Relaxed structures: W2MoSi6

The outermost plane of Si on both faces of a (100) film of W2MoSi6 was replaced by Al, Ge or As. The film has 18 atoms in its cell. They relaxed, at the in-plane lattice that an earlier step gave it.

A (100) film of W2MoSi6, about 12 Å thick ({112} on the underlying tetragonal axes), relaxed in PBEsol (GPAW):
18
Lattice="4.5218 0 0 0 4.5297 0 0 0 24.0861" pbc="T T F"
Si 1.48 2.265 6.419
W 2.161 0 7.24
Si 3.365 2.265 7.833
Si 4.472 0 8.353
Mo 1.095 2.265 9.128
Si 2.218 0 9.75
Si 3.365 2.265 10.399
W 4.491 0 11.063
Si 1.113 2.265 11.699
Si 2.241 0 12.387
W 3.385 2.265 13.023
Si 4.512 0 13.687
Si 1.137 2.265 14.337
Mo 2.26 0 14.958
Si 3.404 2.265 15.733
Si 4.511 0 16.253
W 1.193 2.265 16.846
Si 1.875 0 17.667

A (100) film of W2MoSi6, about 12 Å thick ({112} on the underlying tetragonal axes), with Al for the outermost Si, relaxed in PBEsol (GPAW):
18
Lattice="4.5218 0 0 0 4.5297 0 0 0 24.2489" pbc="T T F"
Al 1.025 2.265 6.478
W 2.202 0 7.293
Si 3.251 2.265 7.898
Si 4.503 0 8.385
Mo 1.076 2.265 9.258
Si 2.221 0 9.81
Si 3.354 2.265 10.48
W 4.491 0 11.144
Si 1.111 2.265 11.792
Si 2.244 0 12.457
W 3.386 2.265 13.105
Si 0.001 0 13.769
Si 1.133 2.265 14.439
Mo 2.279 0 14.991
Si 3.373 2.265 15.864
Si 0.103 0 16.35
W 1.152 2.265 16.955
Al 2.33 0 17.77

A (100) film of W2MoSi6, about 12 Å thick ({112} on the underlying tetragonal axes), with Ge for the outermost Si, relaxed in PBEsol (GPAW):
18
Lattice="4.5218 0 0 0 4.5297 0 0 0 24.2489" pbc="T T F"
Ge 1.507 2.265 6.346
W 2.162 0 7.323
Si 3.355 2.265 7.928
Si 4.471 0 8.435
Mo 1.095 2.265 9.21
Si 2.218 0 9.829
Si 3.365 2.265 10.482
W 4.49 0 11.145
Si 1.114 2.265 11.778
Si 2.24 0 12.471
W 3.387 2.265 13.103
Si 4.512 0 13.766
Si 1.137 2.265 14.419
Mo 2.26 0 15.038
Si 3.406 2.265 15.813
Si 0 0 16.321
W 1.193 2.265 16.926
Ge 1.847 0 17.903

A (100) film of W2MoSi6, about 12 Å thick ({112} on the underlying tetragonal axes), with As for the outermost Si, relaxed in PBEsol (GPAW):
18
Lattice="4.5218 0 0 0 4.5297 0 0 0 24.2489" pbc="T T F"
As 1.443 2.265 6.419
W 2.185 0 7.353
Si 3.364 2.265 7.927
Si 4.478 0 8.462
Mo 1.102 2.265 9.19
Si 2.221 0 9.835
Si 3.37 2.265 10.483
W 4.491 0 11.148
Si 1.114 2.265 11.774
Si 2.241 0 12.475
W 3.386 2.265 13.101
Si 4.506 0 13.766
Si 1.134 2.265 14.413
Mo 2.253 0 15.058
Si 3.399 2.265 15.787
Si 4.512 0 16.322
W 1.169 2.265 16.895
As 1.912 0 17.829
